Relaxed structures: CaLaNi2O6

In CaLaNi2O6, every O atom was replaced by C or S. Each began in the structure of CaLaNi2O6, and the atoms and the lattice relaxed within its symmetry.

CaLaNi2C6 (Fm-3m), held on the lattice of CaLaNi2O6, spin-polarized, relaxed in PBEsol (VASP):
{"group": "Fm-3m", "cell": {"a": 7.484}, "sites": [["C", "24d", 0, 0.25, 0.25], ["Ca", "4b", 0, 0, 0.5], ["La", "4a", 0, 0, 0], ["Ni", "8c", 0.25, 0.25, 0.25]]}
